Crystal record: Sb5AlP6 (Pm)

This crystal was derived from In5AlP6 (Pm; itself made from InP by substitution) by replacing In by Sb.

How was it computed?
The geometry is from PBE (VASP, 450 eV cutoff) under symmetry constraints. Values from the machine-learned potential PET-OMat-S follow a separate relaxation.

Computing times, on virtual CPUs of a shared server
Method | k-points | One run
PBE (VASP) | 5×8×3 | 4.7 min on 1 CPU
PET-OMat-S | n/a | under 1 s on 1 CPU
One run is the wall time to compute the 12-atom cell from scratch, at fixed geometry with those k-points, plus any analysis of its bands, orbitals and charges, which differs between methods.

The cell's proportions changed by 81% as it relaxed. The density of states is a broadened average over interpolated bands, and can be 20% or more from the value at the Fermi level itself. The formation energy's elemental references include orthorhombic P.

Where are the atoms?
The crystal is monoclinic, Pm (No. 6), with a = 7.127 Å, b = 3.913 Å, c = 10.146 Å, β = 95.8°. Its sites are Al 1b (0.832, 1/2, 0.6672); P 1b (0.778, 1/2, 0.2264), 1a (0.260, 0, 0.2120), 1b (0.490, 1/2, 0.5836), 1a (0.595, 0, 0.9046), 1a (0.939, 0, 0.5575), 1b (0.059, 1/2, 0.8676); Sb 1a (0.961, 0, 0.0181), 1b (0.468, 1/2, 0.0395), 1a (0.652, 0, 0.3703), 1b (0.140, 1/2, 0.3526), 1a (0.326, 0, 0.7007).

What is known of its stability?
At 0 K, PET-OMat-S finds no imaginary vibration in a supercell of 24 atoms. In PBE it is unstable against its elements.

What does the calculation predict?
Method | Formation energy (eV/atom) | Volume per atom (Å³) | Bulk modulus (GPa) | Density of states within 0.4 eV of E_F (states/eV per atom)
PBE | 0.040 | 23.45 | n/a | 0.19
PET-OMat-S | 0.036 | 23.18 | 29 | n/a

It has no band gap in PBE, and the states at the Fermi level are mainly Sb p and P p.